Relaxed structures: GeBiInSe4

In a sheet of GeBiInSe4, a fraction x of the In atoms was replaced by Ga. Every composition used one cell of 14 atoms with 2 of these sites, and the atoms and the in-plane lattice relaxed.

A sheet of Ge2Bi2InGaSe8, unstable to distortion according to a learned potential, relaxed in PBE (GPAW):
14
Lattice="7.0756 0 0 0 3.976 0 0 0 23.0395" pbc="T T F"
Se 1.805 0.994 6.405
Se 5.495 2.982 6.54
Bi 3.034 2.982 7.928
In 6.59 0.994 8.014
Se 0.58 2.982 9.82
Se 4.346 0.994 9.993
Ge 5.298 2.982 11.509
Ge 1.726 0.994 11.582
Se 2.963 2.982 12.965
Se 6.684 0.994 13.356
Bi 3.977 0.994 15.04
Ga 0.269 2.982 15.153
Se 1.482 0.994 16.363
Se 5.283 2.982 16.607

A sheet of GeBiGaSe4, unstable to distortion according to a learned potential, relaxed in PBE (GPAW):
14
Lattice="6.9825 0 0 0 3.9043 0 0 0 22.9345" pbc="T T F"
Se 2.077 0.976 6.204
Se 5.757 2.928 6.478
Ga 0.005 0.976 7.633
Bi 3.251 2.928 7.87
Se 0.619 2.928 9.479
Se 4.196 0.976 10.039
Ge 1.844 0.976 11.229
Ge 5.139 2.928 11.706
Se 2.786 2.928 12.896
Se 6.363 0.976 13.455
Bi 3.731 0.976 15.064
Ga 6.977 2.928 15.301
Se 1.226 0.976 16.456
Se 4.906 2.928 16.73
